Relaxed structures: MgTaIr2

In MgTaIr2, every Ir atom was replaced by Rh or Au. Each began in the structure of MgTaIr2, and the atoms and the lattice relaxed within its symmetry.

MgTaIr2 (I4/mmm), relaxed in PBEsol (our DFT code):
{"group": "I4/mmm", "cell": {"a": 4.193, "c": 6.924}, "sites": [["Ir", "4d", 0, 0.5, 0.25], ["Mg", "2a", 0, 0, 0], ["Ta", "2b", 0, 0, 0.5]]}

MgTaIr2 (I4/mmm), relaxed in rev-vdW-DF2 (VASP):
{"group": "I4/mmm", "cell": {"a": 4.221, "c": 6.951}, "sites": [["Ir", "4d", 0, 0.5, 0.25], ["Mg", "2a", 0, 0, 0], ["Ta", "2b", 0, 0, 0.5]]}

MgTaIr2 (I4/mmm), relaxed in OFR2 (VASP):
{"group": "I4/mmm", "cell": {"a": 4.198, "c": 6.915}, "sites": [["Ir", "4d", 0, 0.5, 0.25], ["Mg", "2a", 0, 0, 0], ["Ta", "2b", 0, 0, 0.5]]}

MgTaIr2 (I4/mmm), relaxed in r2SCAN+SOC (our DFT code):
{"group": "I4/mmm", "cell": {"a": 4.216, "c": 6.921}, "sites": [["Ir", "4d", 0, 0.5, 0.25], ["Mg", "2a", 0, 0, 0], ["Ta", "2b", 0, 0, 0.5]]}

MgTaIr2 (I4/mmm), relaxed in vdW-DF-cx (SIESTA):
{"group": "I4/mmm", "cell": {"a": 4.218, "c": 6.914}, "sites": [["Ir", "4d", 0, 0.5, 0.25], ["Mg", "2a", 0, 0, 0], ["Ta", "2b", 0, 0, 0.5]]}

MgTaRh2 (I4/mmm), relaxed in rev-vdW-DF2 (VASP):
{"group": "I4/mmm", "cell": {"a": 4.249, "c": 6.762}, "sites": [["Mg", "2a", 0, 0, 0], ["Rh", "4d", 0, 0.5, 0.25], ["Ta", "2b", 0, 0, 0.5]]}

MgTaRh2 (I4/mmm), relaxed in OFR2 (VASP):
{"group": "I4/mmm", "cell": {"a": 4.224, "c": 6.74}, "sites": [["Mg", "2a", 0, 0, 0], ["Rh", "4d", 0, 0.5, 0.25], ["Ta", "2b", 0, 0, 0.5]]}

MgTaRh2 (I4/mmm), relaxed in r2SCAN+SOC (our DFT code):
{"group": "I4/mmm", "cell": {"a": 4.254, "c": 6.719}, "sites": [["Mg", "2a", 0, 0, 0], ["Rh", "4d", 0, 0.5, 0.25], ["Ta", "2b", 0, 0, 0.5]]}

MgTaRh2 (I4/mmm), relaxed in vdW-DF-cx (SIESTA):
{"group": "I4/mmm", "cell": {"a": 4.262, "c": 6.706}, "sites": [["Mg", "2a", 0, 0, 0], ["Rh", "4d", 0, 0.5, 0.25], ["Ta", "2b", 0, 0, 0.5]]}

MgTaAu2 (started in I4/mmm), relaxed in PBEsol (our DFT code):
{"group": "Fm-3m", "cell": {"a": 6.513}, "sites": [["Au", "8c", 0.25, 0.25, 0.25], ["Mg", "4a", 0, 0, 0], ["Ta", "4b", 0, 0, 0.5]]}

MgTaAu2 (started in I4/mmm), relaxed in rev-vdW-DF2 (VASP):
{"group": "Fm-3m", "cell": {"a": 6.551}, "sites": [["Au", "8c", 0.25, 0.25, 0.25], ["Mg", "4a", 0, 0, 0], ["Ta", "4b", 0, 0, 0.5]]}

MgTaAu2 (I4/mmm), relaxed in OFR2 (VASP):
{"group": "I4/mmm", "cell": {"a": 4.603, "c": 6.507}, "sites": [["Au", "4d", 0, 0.5, 0.25], ["Mg", "2a", 0, 0, 0], ["Ta", "2b", 0, 0, 0.5]]}

MgTaAu2 (I4/mmm), relaxed in r2SCAN+SOC (our DFT code):
{"group": "I4/mmm", "cell": {"a": 4.622, "c": 6.532}, "sites": [["Au", "4d", 0, 0.5, 0.25], ["Mg", "2a", 0, 0, 0], ["Ta", "2b", 0, 0, 0.5]]}

MgTaAu2 (started in I4/mmm), relaxed in vdW-DF-cx (SIESTA):
{"group": "Fm-3m", "cell": {"a": 6.533}, "sites": [["Au", "8c", 0.25, 0.25, 0.25], ["Mg", "4a", 0, 0, 0], ["Ta", "4b", 0, 0, 0.5]]}

MgTaAu2 (I4/mmm), held on the lattice of MgTaIr2, relaxed in r2SCAN (our DFT code):
{"group": "I4/mmm", "cell": {"a": 4.218, "c": 6.919}, "sites": [["Au", "4d", 0, 0.5, 0.25], ["Mg", "2a", 0, 0, 0], ["Ta", "2b", 0, 0, 0.5]]}

MgTaAu2 (I4/mmm), held on the lattice of MgTaIr2, relaxed in PBEsol (our DFT code):
{"group": "I4/mmm", "cell": {"a": 4.193, "c": 6.924}, "sites": [["Au", "4d", 0, 0.5, 0.25], ["Mg", "2a", 0, 0, 0], ["Ta", "2b", 0, 0, 0.5]]}

MgTaAu2 (I4/mmm), held on the lattice of MgTaIr2, relaxed in rev-vdW-DF2 (VASP):
{"group": "I4/mmm", "cell": {"a": 4.221, "c": 6.951}, "sites": [["Au", "4d", 0, 0.5, 0.25], ["Mg", "2a", 0, 0, 0], ["Ta", "2b", 0, 0, 0.5]]}

MgTaAu2 (I4/mmm), held on the lattice of MgTaIr2, relaxed in OFR2 (VASP):
{"group": "I4/mmm", "cell": {"a": 4.199, "c": 6.915}, "sites": [["Au", "4d", 0, 0.5, 0.25], ["Mg", "2a", 0, 0, 0], ["Ta", "2b", 0, 0, 0.5]]}

MgTaAu2 (I4/mmm), held on the lattice of MgTaIr2, relaxed in r2SCAN+SOC (our DFT code):
{"group": "I4/mmm", "cell": {"a": 4.216, "c": 6.921}, "sites": [["Au", "4d", 0, 0.5, 0.25], ["Mg", "2a", 0, 0, 0], ["Ta", "2b", 0, 0, 0.5]]}

MgTaAu2 (I4/mmm), held on the lattice of MgTaIr2, relaxed in vdW-DF-cx (SIESTA):
{"group": "I4/mmm", "cell": {"a": 4.218, "c": 6.914}, "sites": [["Au", "4d", 0, 0.5, 0.25], ["Mg", "2a", 0, 0, 0], ["Ta", "2b", 0, 0, 0.5]]}
